Relaxed structures: Hf2Zr2TiN5

Biaxial strain was applied to Hf2Zr2TiN5 in the (010) plane. Positive strain is tensile. Indices refer to the conventional cell of the ordered crystal (Immm). The atoms and the rest of the lattice relaxed, so that the only stress is the imposed one.

Hf2Zr2TiN5 (Immm), relaxed in r2SCAN (VASP):
{"group": "Immm", "cell": {"a": 3.182, "b": 4.503, "c": 15.918}, "sites": [["Hf", "4i", 0, 0, 0.1978], ["N", "2d", 0, 0.5, 0], ["N", "4j", 0, 0.5, 0.2029], ["N", "4j", 0, 0.5, 0.4015], ["Ti", "2a", 0, 0, 0], ["Zr", "4i", 0, 0, 0.4027]]}

Hf2Zr2TiN5 (Immm), -1% biaxial strain in the (010) plane, relaxed in PBEsol (Quantum ESPRESSO):
{"group": "Immm", "cell": {"a": 3.129, "b": 4.495, "c": 15.657}, "sites": [["Hf", "4i", 0, 0, 0.1975], ["N", "2d", 0, 0.5, 0], ["N", "4j", 0, 0.5, 0.2024], ["N", "4j", 0, 0.5, 0.4035], ["Ti", "2a", 0, 0, 0], ["Zr", "4i", 0, 0, 0.4022]]}

Hf2Zr2TiN5 (Immm), -1% biaxial strain in the (010) plane, relaxed in r2SCAN (VASP):
{"group": "Immm", "cell": {"a": 3.15, "b": 4.524, "c": 15.759}, "sites": [["Hf", "4i", 0, 0, 0.1976], ["N", "2d", 0, 0.5, 0], ["N", "4j", 0, 0.5, 0.203], ["N", "4j", 0, 0.5, 0.4021], ["Ti", "2a", 0, 0, 0], ["Zr", "4i", 0, 0, 0.4024]]}

Hf2Zr2TiN5 (Immm), -2% biaxial strain in the (010) plane, relaxed in PBEsol (Quantum ESPRESSO):
{"group": "Immm", "cell": {"a": 3.098, "b": 4.514, "c": 15.498}, "sites": [["Hf", "4i", 0, 0, 0.1973], ["N", "2d", 0, 0.5, 0], ["N", "4j", 0, 0.5, 0.2025], ["N", "4j", 0, 0.5, 0.404], ["Ti", "2a", 0, 0, 0], ["Zr", "4i", 0, 0, 0.402]]}

Hf2Zr2TiN5 (Immm), -2% biaxial strain in the (010) plane, relaxed in r2SCAN (VASP):
{"group": "Immm", "cell": {"a": 3.118, "b": 4.545, "c": 15.6}, "sites": [["Hf", "4i", 0, 0, 0.1974], ["N", "2d", 0, 0.5, 0], ["N", "4j", 0, 0.5, 0.203], ["N", "4j", 0, 0.5, 0.4027], ["Ti", "2a", 0, 0, 0], ["Zr", "4i", 0, 0, 0.4021]]}

Hf2Zr2TiN5 (Immm), -3% biaxial strain in the (010) plane, relaxed in PBEsol (Quantum ESPRESSO):
{"group": "Immm", "cell": {"a": 3.066, "b": 4.532, "c": 15.34}, "sites": [["Hf", "4i", 0, 0, 0.1971], ["N", "2d", 0, 0.5, 0], ["N", "4j", 0, 0.5, 0.2025], ["N", "4j", 0, 0.5, 0.4044], ["Ti", "2a", 0, 0, 0], ["Zr", "4i", 0, 0, 0.4017]]}

Hf2Zr2TiN5 (Immm), -3% biaxial strain in the (010) plane, relaxed in r2SCAN (VASP):
{"group": "Immm", "cell": {"a": 3.087, "b": 4.565, "c": 15.441}, "sites": [["Hf", "4i", 0, 0, 0.1972], ["N", "2d", 0, 0.5, 0], ["N", "4j", 0, 0.5, 0.2031], ["N", "4j", 0, 0.5, 0.4033], ["Ti", "2a", 0, 0, 0], ["Zr", "4i", 0, 0, 0.4019]]}

Hf2Zr2TiN5 (Immm), -3% biaxial strain in the (010) plane, other dimensions held, relaxed in PBEsol (Quantum ESPRESSO):
{"group": "Immm", "cell": {"a": 3.066, "b": 4.476, "c": 15.34}, "sites": [["Hf", "4i", 0, 0, 0.1972], ["N", "2d", 0, 0.5, 0], ["N", "4j", 0, 0.5, 0.2024], ["N", "4j", 0, 0.5, 0.4044], ["Ti", "2a", 0, 0, 0], ["Zr", "4i", 0, 0, 0.4018]]}

Hf2Zr2TiN5 (Immm), -3% biaxial strain in the (010) plane, other dimensions held, relaxed in r2SCAN (VASP):
{"group": "Immm", "cell": {"a": 3.087, "b": 4.503, "c": 15.441}, "sites": [["Hf", "4i", 0, 0, 0.1973], ["N", "2d", 0, 0.5, 0], ["N", "4j", 0, 0.5, 0.203], ["N", "4j", 0, 0.5, 0.4032], ["Ti", "2a", 0, 0, 0], ["Zr", "4i", 0, 0, 0.4019]]}
